Relaxed structures: ZnFePO5

In ZnFePO5, one P atom in 4 was replaced by As or Sb. All runs used one cell of 32 atoms, in which the atoms and the lattice relaxed.

ZnFePO5 (P-1), spin-polarized, relaxed in PBEsol:
{"group": "P-1", "cell": {"a": 5.455, "b": 5.459, "c": 6.888, "alpha": 107.84, "beta": 107.85, "gamma": 95.61}, "sites": [["Fe", "1d", 0.5, 0, 0], ["Fe", "1f", 0.5, 0, 0.5], ["O", "2i", 0.1678, 0.6961, 0.354], ["O", "2i", 0.1934, 0.6711, 0.8533], ["O", "2i", 0.2323, 0.2387, 0.9265], ["O", "2i", 0.2685, 0.2741, 0.577], ["O", "2i", 0.4203, 0.0801, 0.2502], ["P", "2i", 0.1402, 0.3634, 0.7507], ["Zn", "2i", 0.1916, 0.3147, 0.2508]]}

ZnFePO5 (P-1), spin-polarized, relaxed in HISS:
{"group": "P-1", "cell": {"a": 5.428, "b": 5.429, "c": 7.016, "alpha": 108.33, "beta": 108.27, "gamma": 94.85}, "sites": [["Fe", "1d", 0.5, 0, 0], ["Fe", "1f", 0.5, 0, 0.5], ["O", "2i", 0.1644, 0.6966, 0.3509], ["O", "2i", 0.1952, 0.6658, 0.8522], ["O", "2i", 0.232, 0.2358, 0.9206], ["O", "2i", 0.2671, 0.2704, 0.5817], ["O", "2i", 0.4204, 0.0824, 0.2508], ["P", "2i", 0.1412, 0.3602, 0.7507], ["Zn", "2i", 0.1897, 0.3135, 0.2493]]}

As substituting for P in ZnFePO5 (P-1), 1 in 4, spin-polarized, relaxed in PBEsol:
32
Lattice="-4.9709 -5.4569 -0.07 3.3172 -2.3983 6.1489 -2.6995 3.0827 6.1465" pbc="T T T"
O -3.331 -2.816 0.918
O -0.996 -0.332 1.866
O -0.72 -2.844 2.333
O -2.884 -4.488 2.92
Zn -4.263 -3.227 2.918
P -0.785 -1.408 2.954
O 0.649 -1.336 3.578
O -1.879 -1.299 4.04
Fe -3.023 -5.481 4.481
Fe -3.49 0.006 4.486
O -4.588 -4.194 4.923
O -1.669 -4.174 5.392
O -2.163 1.297 5.414
Zn -1.682 -7.805 6.024
O -3.095 -6.544 5.98
P -5.704 -4.086 5.985
P -0.226 -4.114 6.003
Zn -2.17 -2.297 5.963
O -3.554 -1.005 6.007
O -0.289 -2.684 6.642
O -5.783 -2.644 6.594
O -0.531 0.292 7.145
Fe -4.606 -1.175 7.505
Fe 0.874 -1.243 7.571
O -3.148 -2.598 7.883
O -2.822 -5.38 8.408
As -2.961 -3.795 9.067
O -0.141 -1.37 9.103
Zn -1.53 -0.105 9.106
O -1.372 -3.783 9.727
O -4.173 -3.721 10.248
O -1.832 -1.132 11.06

As substituting for P in ZnFePO5 (P-1), 1 in 4, spin-polarized, relaxed in r2SCAN:
32
Lattice="-4.9905 -5.4782 -0.0218 3.273 -2.4109 6.2349 -2.7077 3.0371 6.2322" pbc="T T T"
O -3.345 -2.836 0.931
O -1.013 -0.346 1.925
O -0.752 -2.843 2.388
O -2.916 -4.513 2.997
Zn -4.289 -3.267 2.999
P -0.813 -1.416 3.007
O 0.614 -1.345 3.628
O -1.896 -1.315 4.09
Fe -3.065 -5.514 4.582
Fe -3.49 -0.036 4.563
O -4.628 -4.241 5.059
O -1.704 -4.208 5.495
O -2.165 1.264 5.5
Zn -1.737 -7.821 6.141
O -3.146 -6.588 6.108
P -0.27 -4.152 6.106
P -5.736 -4.146 6.12
Zn -2.218 -2.343 6.091
O -3.578 -1.055 6.119
O -5.812 -2.713 6.731
O -0.333 -2.733 6.749
O -0.554 0.257 7.222
Fe -4.641 -1.233 7.644
Fe 0.834 -1.288 7.683
O -3.188 -2.661 8.056
O -2.884 -5.415 8.569
As -3.018 -3.848 9.231
O -0.195 -1.41 9.241
Zn -1.573 -0.16 9.247
O -1.446 -3.838 9.892
O -4.215 -3.788 10.406
O -1.89 -1.206 11.257

Sb substituting for P in ZnFePO5 (P-1), 1 in 4, spin-polarized, relaxed in PBEsol:
32
Lattice="-5.0209 -5.5124 -0.0337 3.3165 -2.4344 6.1619 -2.735 3.079 6.1594" pbc="T T T"
O -3.355 -2.833 0.934
O -1.052 -0.411 1.843
O -0.75 -2.892 2.389
O -2.862 -4.598 2.954
Zn -4.24 -3.333 2.954
P -0.802 -1.441 2.968
O -4.547 -1.461 3.574
O 0.645 -1.342 3.553
O -1.856 -1.292 4.088
Fe -3.519 -0.004 4.493
Fe -3.115 -5.545 4.565
O -4.66 -4.263 4.98
O -2.188 1.276 5.448
O -1.748 -4.23 5.474
Zn -2.205 -2.299 5.945
P -0.282 -4.173 6.028
P -5.776 -4.124 6.043
O -3.6 -0.97 6.018
Zn 3.239 -2.4 6.149
O 1.793 -1.127 6.082
O -5.867 -2.656 6.589
O -0.317 -2.735 6.654
O -0.514 0.36 7.214
Fe -4.677 -1.184 7.501
Fe 0.842 -1.303 7.609
O -3.215 -2.557 7.771
O -2.819 -5.662 8.493
Sb -3.035 -3.867 9.109
O -0.198 -1.395 9.132
Zn -1.578 -0.123 9.13
O -4.361 -3.811 10.442
O -1.962 -1.232 11.058

Sb substituting for P in ZnFePO5 (P-1), 1 in 4, spin-polarized, relaxed in r2SCAN:
32
Lattice="-5.039 -5.5464 0.025 3.2687 -2.4611 6.2518 -2.7412 3.0285 6.2405" pbc="T T T"
O -3.358 -2.833 1.015
O -1.107 -0.503 1.897
O -0.75 -2.941 2.467
Zn -4.199 -3.318 3.047
P -0.854 -1.501 3.041
O -2.885 -4.633 3.055
O 0.577 -1.335 3.62
O -1.924 -1.376 4.131
Fe -3.574 -0.017 4.595
Fe -3.172 -5.588 4.683
O -4.675 -4.288 5.159
O -2.172 1.238 5.538
O -1.759 -4.318 5.585
Zn -2.272 -2.379 6.04
Zn 3.18 -2.404 6.139
O -3.615 -1.027 6.142
P -5.797 -4.152 6.202
P -0.316 -4.23 6.173
O 1.754 -1.157 6.171
O -5.923 -2.68 6.709
O -0.39 -2.793 6.778
O -0.509 0.41 7.336
Fe -4.697 -1.271 7.655
Fe 0.864 -1.471 7.767
O -3.295 -2.725 7.883
O -2.838 -5.773 8.688
Zn -1.509 -0.067 9.129
Sb -3.129 -3.992 9.235
O -0.25 -1.434 9.275
O -1.364 -3.942 9.917
O -4.464 -3.965 10.535
O -1.979 -1.321 11.329

Sb substituting for P in ZnFePO5 (P-1), 1 in 4, spin-polarized, relaxed in HISS:
32
Lattice="-5.033 -5.5336 0.0429 3.2392 -2.4523 6.2603 -2.735 2.9985 6.2513" pbc="T T T"
O -3.375 -2.856 1.009
O -1.094 -0.456 1.946
O -0.791 -2.893 2.472
Zn -4.229 -3.339 2.991
O -2.904 -4.62 3.07
P -0.85 -1.467 3.058
O 0.583 -1.346 3.614
O -1.89 -1.334 4.158
Fe -3.544 -0.047 4.607
Fe -3.179 -5.585 4.697
O -4.706 -4.334 5.179
O -1.79 -4.307 5.62
O -2.184 1.232 5.556
Zn -2.271 -2.381 6.08
Zn -1.853 -7.901 6.191
P -5.805 -4.186 6.22
P -0.348 -4.248 6.183
O 1.741 -1.161 6.18
O -3.611 -1.054 6.166
O -5.892 -2.733 6.749
O -0.384 -2.822 6.783
O -0.552 0.347 7.313
Fe -4.686 -1.297 7.688
Fe 0.83 -1.449 7.768
O -3.279 -2.705 7.976
O -2.901 -5.7 8.704
Zn -1.559 -0.12 9.102
Sb -3.112 -3.954 9.302
O -0.281 -1.449 9.291
O -1.366 -3.959 9.938
O -4.409 -3.912 10.595
O -2.034 -1.407 11.349

Sb substituting for P in ZnFePO5 (P-1), 1 in 4, spin-polarized, relaxed in HSE06:
32
Lattice="-5.0641 -5.5683 0.0277 3.2647 -2.4553 6.2906 -2.738 3.022 6.2796" pbc="T T T"
O -3.391 -2.877 1.003
O -1.097 -0.456 1.952
O -0.793 -2.908 2.479
Zn -4.249 -3.355 3.004
O -2.915 -4.647 3.074
P -0.853 -1.475 3.072
O 0.586 -1.35 3.634
O -1.904 -1.341 4.175
Fe -3.565 -0.039 4.624
Fe -3.195 -5.609 4.709
O -4.722 -4.352 5.188
O -1.788 -4.324 5.634
O -2.185 1.244 5.575
Zn -2.267 -2.382 6.096
Zn -1.858 -7.942 6.205
P -0.34 -4.262 6.205
P -5.831 -4.206 6.234
O 1.758 -1.155 6.211
O -3.625 -1.05 6.187
O -0.376 -2.83 6.813
O -5.918 -2.744 6.767
O -0.544 0.353 7.345
Fe -4.704 -1.296 7.712
Fe 0.852 -1.454 7.808
O -3.283 -2.7 7.995
O -2.901 -5.729 8.73
Zn -1.551 -0.105 9.139
Sb -3.121 -3.966 9.33
O -0.266 -1.446 9.33
O -1.362 -3.969 9.981
O -4.438 -3.931 10.628
O -2.019 -1.392 11.394
